Relaxed structures: Co2NiCuAl4

In Co2NiCuAl4, one Al atom in 16 (site 1 of 2) was replaced by Ga or In. All runs used one cell of 32 atoms, in which the atoms and the lattice relaxed.

Co2NiCuAl4 (Amm2), relaxed in GAM (VASP):
{"group": "Amm2", "cell": {"a": 4.106, "b": 5.728, "c": 8.238}, "sites": [["Al", "4d", 0, 0.2485, 0.7495], ["Al", "4e", 0.5, 0.2439, 0.5003], ["Co", "2a", 0, 0, 0.5013], ["Co", "2b", 0.5, 0, 0.7479], ["Cu", "2a", 0, 0, 0.9965], ["Ni", "2b", 0.5, 0, 0.2545]]}

Co2NiCuAl4 (Amm2), relaxed in HISS (our DFT code):
{"group": "Amm2", "cell": {"a": 4.075, "b": 5.515, "c": 8.244}, "sites": [["Al", "4d", 0, 0.249, 0.2473], ["Al", "4e", 0.5, 0.2455, 0.5025], ["Co", "2a", 0, 0, 0.5036], ["Co", "2b", 0.5, 0, 0.746], ["Cu", "2a", 0, 0, 0.988], ["Ni", "2b", 0.5, 0, 0.2627]]}

Ga substituting for Al (site 1 of 2) in Co2NiCuAl4 (Amm2), 1 in 16, relaxed in r2SCAN (our DFT code):
32
Lattice="-4.0825 -5.6238 0.0005 4.0825 -5.6238 0.0005 0 -0.0007 8.2135" pbc="T T T"
Cu 0 -5.625 0.061
Cu 0 0.001 0.064
Ni -2.037 -2.813 1.98
Ni 2.037 -2.813 1.98
Ga 0 -9.83 2.073
Al 0 -7.023 2.067
Co -2.042 -5.624 2.079
Co 2.042 -5.624 2.079
Al 0 -4.219 2.067
Al 0 -1.418 2.067
Co 0 -11.245 4.091
Al -2.043 -7.009 4.094
Al 2.043 -7.009 4.094
Co 0 -5.628 4.091
Al -2.034 -4.24 4.102
Al 2.034 -4.24 4.102
Cu 0 -8.431 4.177
Cu 0 -2.811 4.168
Ni -2.04 -5.627 6.089
Ni 2.04 -5.627 6.089
Al 0 -9.845 6.175
Al 0 -7.03 6.178
Al 0 -4.22 6.173
Co -2.04 -2.812 6.183
Co 2.04 -2.812 6.183
Al 0 -1.403 6.173
Co 0 -8.442 8.198
Al -2.041 -7.051 8.2
Al 2.041 -7.051 8.2
Al -2.033 -4.198 8.191
Al 2.033 -4.198 8.191
Co 0 -2.811 8.197

Ga substituting for Al (site 1 of 2) in Co2NiCuAl4 (Amm2), 1 in 16, relaxed in PBEsol (our DFT code):
32
Lattice="-4.0769 -5.634 0.0004 4.0769 -5.634 0.0004 0 -0.0006 8.1983" pbc="T T T"
Cu 0 -11.267 0.062
Cu 0 -5.635 0.057
Ni -2.036 -2.819 1.984
Ni 2.036 -2.819 1.984
Ga 0 -9.849 2.069
Al 0 -7.034 2.063
Co -2.042 -5.633 2.068
Co 2.042 -5.633 2.068
Al 0 -4.228 2.064
Al 0 -1.42 2.063
Co 0 -11.263 4.085
Al -2.04 -7.018 4.086
Al 2.04 -7.018 4.086
Co 0 -5.639 4.086
Al -2.031 -4.25 4.094
Al 2.031 -4.25 4.094
Cu 0 -8.447 4.164
Cu 0 -2.817 4.157
Ni -2.038 -5.637 6.085
Ni 2.038 -5.637 6.085
Al 0 -9.862 6.163
Al 0 -7.045 6.167
Al 0 -4.227 6.161
Co -2.038 -2.817 6.165
Co 2.038 -2.817 6.165
Al 0 -1.406 6.162
Co 0 -8.458 8.188
Al -2.038 -7.067 8.186
Al 2.038 -7.067 8.186
Al -2.031 -4.203 8.176
Al 2.031 -4.203 8.176
Co 0 -2.816 8.185

Ga substituting for Al (site 1 of 2) in Co2NiCuAl4 (Amm2), 1 in 16, relaxed in GAM (VASP):
32
Lattice="-4.1079 -5.7337 0.0008 4.1079 -5.7337 0.0008 0 -0.0012 8.2387" pbc="T T T"
Cu 0 -5.735 0.026
Cu 0 -0.002 0.023
Ni -2.048 -2.864 2.025
Ni 2.048 -2.864 2.025
Ga 0 -10.035 2.065
Al 0 -7.153 2.063
Co -2.052 -5.737 2.079
Co 2.052 -5.737 2.079
Al 0 -4.311 2.063
Al 0 -1.431 2.063
Al -2.055 -7.132 4.119
Al 2.055 -7.132 4.119
Co 0 -5.737 4.11
Al -2.049 -4.337 4.123
Al 2.049 -4.337 4.123
Cu 0 -2.867 4.146
Co 0 -0.001 4.112
Cu 0 -8.598 4.151
Ni -2.054 -5.736 6.146
Ni 2.054 -5.736 6.146
Al 0 -10.027 6.183
Al 0 -7.177 6.184
Al 0 -4.293 6.182
Co -2.054 -2.868 6.196
Co 2.054 -2.868 6.196
Al 0 -1.443 6.181
Co 0 -8.602 8.224
Al -2.053 -7.204 8.237
Al 2.053 -7.204 8.237
Al -2.049 -4.266 8.232
Al 2.049 -4.266 8.232
Co 0 -2.867 8.228

Ga substituting for Al (site 1 of 2) in Co2NiCuAl4 (Amm2), 1 in 16, relaxed in HSE06 (our DFT code):
32
Lattice="-4.1026 -5.535 0.0011 4.1026 -5.535 0.0011 0 -0.0015 8.2885" pbc="T T T"
Cu 0 -11.069 0.091
Cu 0 -5.537 0.091
Ni -2.04 -2.766 1.973
Ni 2.04 -2.766 1.973
Ga 0 -9.67 2.101
Al 0 -6.919 2.095
Co -2.045 -5.538 2.107
Co 2.045 -5.538 2.107
Al 0 -4.15 2.094
Al 0 -1.392 2.092
Al -2.052 -6.896 4.126
Al 2.052 -6.896 4.126
Co 0 -5.539 4.118
Al -2.045 -4.177 4.133
Al 2.045 -4.177 4.133
Co 0 -0.001 4.123
Cu 0 -8.299 4.248
Cu 0 -2.767 4.232
Ni -2.05 -5.538 6.119
Ni 2.05 -5.538 6.119
Al 0 -9.693 6.239
Al 0 -6.916 6.242
Al 0 -4.156 6.236
Co -2.05 -2.768 6.248
Co 2.05 -2.768 6.248
Al 0 -1.38 6.235
Co 0 -8.307 8.255
Al -2.051 -6.943 8.27
Al 2.051 -6.943 8.27
Al -2.045 -4.13 8.261
Al 2.045 -4.13 8.261
Co 0 -2.768 8.26

Ga substituting for Al (site 1 of 2) in Co2NiCuAl4 (Amm2), 1 in 16, relaxed in HISS (our DFT code):
32
Lattice="-4.0789 -5.5124 0.0008 4.0789 -5.5124 0.0008 0 -0.0011 8.2502" pbc="T T T"
Cu 0 -11.022 0.101
Cu 0 -5.515 0.098
Ni -2.029 -2.756 1.958
Ni 2.029 -2.756 1.958
Ga 0 -9.627 2.094
Al 0 -6.893 2.087
Co -2.033 -5.514 2.094
Co 2.033 -5.514 2.094
Al 0 -4.131 2.086
Al 0 -1.387 2.085
Al -2.04 -6.867 4.104
Al 2.04 -6.867 4.104
Co 0 -5.517 4.097
Al -2.034 -4.161 4.111
Al 2.034 -4.161 4.111
Co 0 0 4.102
Cu 0 -8.265 4.236
Cu 0 -2.756 4.22
Ni -2.037 -5.516 6.085
Ni 2.037 -5.516 6.085
Al 0 -9.655 6.213
Al 0 -6.887 6.216
Al 0 -4.141 6.209
Co -2.038 -2.757 6.217
Co 2.038 -2.757 6.217
Al 0 -1.371 6.208
Co 0 -8.274 8.215
Al -2.039 -6.915 8.229
Al 2.039 -6.915 8.229
Al -2.033 -4.111 8.221
Al 2.033 -4.111 8.221
Co 0 -2.756 8.22

In substituting for Al (site 1 of 2) in Co2NiCuAl4 (Amm2), 1 in 16, relaxed in r2SCAN (our DFT code):
32
Lattice="-4.1057 -5.6648 0.0094 4.1057 -5.6648 0.0094 0 -0.0136 8.2603" pbc="T T T"
Cu 0 -5.663 0.077
Ni -1.976 -2.798 1.985
Ni 1.976 -2.798 1.985
In 0 -9.887 2.099
Al 0 -7.068 2.096
Co -1.999 -5.702 2.112
Co 1.999 -5.702 2.112
Al 0 -4.257 2.086
Al 0 -1.42 2.071
Al -2.051 -7.073 4.134
Al 2.051 -7.073 4.134
Co 0 -5.679 4.142
Al -2.036 -4.287 4.151
Al 2.036 -4.287 4.151
Cu 0 -2.845 4.18
Co 0 -0.048 4.176
Cu 0 -8.467 4.297
Ni -2.06 -5.678 6.142
Ni 2.06 -5.678 6.142
Al 0 -9.93 6.225
Co -2.05 -8.509 6.226
Co 2.05 -8.509 6.226
Al 0 -7.062 6.238
Al 0 -4.259 6.213
Al 0 -1.45 6.196
Co 0 -8.479 8.192
Al -2.035 -4.235 8.234
Al 2.035 -4.235 8.234
Co 0 -2.842 8.231
Cu 0 -0.053 8.234
Al -2.049 -7.115 8.253
Al 2.049 -7.115 8.253

In substituting for Al (site 1 of 2) in Co2NiCuAl4 (Amm2), 1 in 16, relaxed in PBEsol (our DFT code):
32
Lattice="-4.0993 -5.6749 0.0089 4.0993 -5.6749 0.0089 0 -0.0129 8.2416" pbc="T T T"
Cu 0 -5.674 0.074
Ni -1.971 -2.802 1.989
Ni 1.971 -2.802 1.989
In 0 -9.906 2.093
Al 0 -7.085 2.091
Co -1.995 -5.713 2.1
Co 1.995 -5.713 2.1
Al 0 -4.266 2.08
Al 0 -1.416 2.066
Al -2.049 -7.082 4.125
Al 2.049 -7.082 4.125
Co 0 -5.689 4.135
Al -2.034 -4.296 4.139
Al 2.034 -4.296 4.139
Cu 0 -2.849 4.164
Co 0 -0.048 4.17
Cu 0 -8.481 4.283
Ni -2.058 -5.686 6.135
Ni 2.058 -5.686 6.135
Al 0 -9.945 6.21
Co -2.046 -8.524 6.204
Co 2.046 -8.524 6.204
Al 0 -7.074 6.222
Al 0 -4.264 6.199
Al 0 -1.455 6.182
Co 0 -8.492 8.175
Al -2.046 -7.13 8.233
Al 2.046 -7.13 8.233
Al -2.033 -4.239 8.217
Al 2.033 -4.239 8.217
Co 0 -2.846 8.216
Cu 0 -0.053 8.212

In substituting for Al (site 1 of 2) in Co2NiCuAl4 (Amm2), 1 in 16, relaxed in GAM (VASP):
32
Lattice="-4.132 -5.7787 0.0065 4.132 -5.7787 0.0065 0 -0.0095 8.2851" pbc="T T T"
Cu 0 -5.78 0.042
Ni -1.989 -2.851 2.034
Ni 1.989 -2.851 2.034
In 0 -10.1 2.087
Al 0 -7.216 2.087
Co -2.008 -5.821 2.104
Co 2.008 -5.821 2.104
Al 0 -4.352 2.079
Al 0 -1.431 2.069
Al -2.065 -7.196 4.156
Al 2.065 -7.196 4.156
Co 0 -5.79 4.151
Al -2.051 -4.382 4.165
Al 2.051 -4.382 4.165
Cu 0 -2.897 4.157
Co 0 -0.048 4.198
Cu 0 -8.631 4.262
Al 0 -10.113 6.227
Co -2.061 -8.676 6.234
Co 2.061 -8.676 6.234
Al 0 -7.206 6.235
Ni -2.076 -5.787 6.191
Ni 2.076 -5.787 6.191
Al 0 -4.332 6.221
Al 0 -1.493 6.208
Co 0 -8.638 8.211
Cu 0 -0.051 8.231
Al -2.063 -7.269 8.284
Al 2.063 -7.269 8.284
Al -2.05 -4.302 8.27
Al 2.05 -4.302 8.27
Co 0 -2.896 8.267

In substituting for Al (site 1 of 2) in Co2NiCuAl4 (Amm2), 1 in 16, relaxed in HSE06 (our DFT code):
32
Lattice="-4.1282 -5.5701 0.0106 4.1282 -5.5701 0.0106 0 -0.0149 8.3374" pbc="T T T"
Cu 0 -5.566 0.103
Ni -1.981 -2.754 1.982
Ni 1.981 -2.754 1.982
In 0 -9.714 2.124
Al 0 -6.942 2.124
Co -2.003 -5.602 2.145
Co 2.003 -5.602 2.145
Al 0 -4.183 2.115
Al 0 -1.399 2.095
Al -2.062 -6.953 4.166
Al 2.062 -6.953 4.166
Co 0 -5.584 4.177
Al -2.049 -4.221 4.187
Al 2.049 -4.221 4.187
Cu 0 -2.8 4.246
Co 0 -0.048 4.208
Cu 0 -8.333 4.361
Ni -2.068 -5.586 6.174
Ni 2.068 -5.586 6.174
Al 0 -9.768 6.29
Al 0 -6.948 6.306
Al 0 -4.191 6.278
Co -2.063 -2.798 6.284
Co 2.063 -2.798 6.284
Al 0 -1.421 6.256
Co 0 -8.345 8.254
Al -2.057 -7.001 8.329
Al 2.057 -7.001 8.329
Al -2.048 -4.162 8.307
Al 2.048 -4.162 8.307
Co 0 -2.797 8.292
Cu 0 -0.052 8.331

In substituting for Al (site 1 of 2) in Co2NiCuAl4 (Amm2), 1 in 16, relaxed in HISS (our DFT code):
32
Lattice="-4.1052 -5.5458 0.0103 4.1052 -5.5458 0.0103 0 -0.0145 8.2999" pbc="T T T"
Cu 0 -0.036 0.005
Cu 0 -5.542 0.109
Ni -1.97 -2.743 1.968
Ni 1.97 -2.743 1.968
In 0 -9.668 2.117
Al 0 -6.912 2.117
Co -1.993 -5.576 2.131
Co 1.993 -5.576 2.131
Al 0 -4.163 2.107
Al 0 -1.394 2.089
Al -2.05 -6.922 4.144
Al 2.05 -6.922 4.144
Co 0 -5.558 4.155
Al -2.038 -4.203 4.166
Al 2.038 -4.203 4.166
Cu 0 -2.788 4.236
Co 0 -0.047 4.187
Cu 0 -8.299 4.348
Ni -2.057 -5.562 6.14
Ni 2.057 -5.562 6.14
Al 0 -1.412 6.232
Al 0 -9.727 6.265
Al 0 -6.917 6.278
Al 0 -4.175 6.252
Co -2.051 -2.786 6.253
Co 2.051 -2.786 6.253
Co 0 -8.308 8.217
Al -2.046 -6.972 8.289
Al 2.046 -6.972 8.289
Al -2.037 -4.143 8.268
Al 2.037 -4.143 8.268
Co 0 -2.785 8.254
